Relaxed structures: In2O3

One point defect at a time was put into In2O3: O vacancy; In vacancy. The perfect cell has 30 atoms. Its lattice was held, and the atoms relaxed.

A neutral O vacancy in In2O3 (R-3c), 30-atom cell, relaxed in PBEsol (VASP):
{"group": "C2", "cell": {"a": 9.558, "b": 5.518, "c": 14.55, "beta": 90.0}, "sites": [["In", "4c", 0.003, 0.3352, 0.1074], ["In", "4c", 0.0081, 0.3402, 0.3888], ["In", "4c", 0.1478, 0.8384, 0.5492], ["In", "4c", 0.1617, 0.8348, 0.7711], ["In", "4c", 0.1677, 0.835, 0.0599], ["In", "4c", 0.1745, 0.8359, 0.2745], ["O", "2a", 0, 0.6315, 0], ["O", "4c", 0.011, 0.6882, 0.6672], ["O", "4c", 0.023, 0.9845, 0.1679], ["O", "4c", 0.1468, 0.4554, 0.5015], ["O", "4c", 0.1477, 0.1864, 0.9996], ["O", "4c", 0.1589, 0.1278, 0.6637], ["O", "4c", 0.1709, 0.5377, 0.168], ["O", "4c", 0.1814, 0.4839, 0.8325], ["O", "4c", 0.195, 0.1821, 0.3384]]}

A neutral In vacancy in In2O3 (R-3c), 30-atom cell, spin-polarized, relaxed in PBEsol (VASP):
29
Lattice="2.7591 4.7788 0 2.7591 -4.7788 0 0 0 -14.5499" pbc="T T T"
In 2.759 -1.593 -14.176
O 3.565 0.18 -13.326
O 1.133 1.601 -13.326
O 3.579 2.998 -13.326
In 0 0 -12.518
In 2.759 1.593 -11.793
O 1.628 0.005 -10.937
O 4.7 1.408 -10.937
O 1.949 3.366 -10.937
In 2.759 -1.593 -10.12
In 0 0 -9.392
O 3.568 -3.002 -8.547
O 1.134 -1.589 -8.547
O 3.575 -0.188 -8.547
In 2.759 1.593 -7.718
In 2.759 -1.593 -6.989
O 2.174 0.212 -6.091
O 4.247 1.777 -6.091
O 1.856 2.79 -6.091
In 2.759 1.593 -4.485
O 3.782 0.051 -3.479
O 0.912 1.478 -3.479
O 3.583 3.25 -3.479
In 2.759 -1.593 -2.696
In 0 0 -2.186
O 1.967 -3.039 -1.153
O 4.407 -1.556 -1.153
O 1.903 -0.184 -1.153
In 2.759 1.593 -0.372
